Relaxed structures: Pb3SSeTe

Films of Pb3SSeTe were cut with (100) or (110) faces. Each has the bulk's composition, and bare surfaces. The in-plane lattice was held at the bulk's, and all atoms relaxed.

The (110) surface of Pb3SSeTe (I4mm), 9.3 Å film, relaxed in PBEsol (VASP):
18
Lattice="9.7672 -0.0008 0 -1.949 5.8552 0 0 0 19.1708" pbc="T T F"
Te 5.989 1.994 6.399
Pb 4.585 4.778 6.525
Se 0.107 0.036 6.605
Pb -0.883 2.958 6.661
S 2.004 3.919 6.714
Pb 2.792 0.929 6.775
Pb 0.105 0.035 9.585
S 2.99 0.995 9.585
Pb 5.813 1.935 9.585
Se -0.97 2.929 9.585
Pb 1.904 3.886 9.585
Te 4.953 4.901 9.585
Pb 2.792 0.929 12.396
Pb -0.883 2.958 12.51
S 2.004 3.919 12.457
Se 0.107 0.036 12.566
Pb 4.585 4.778 12.646
Te 5.989 1.994 12.772
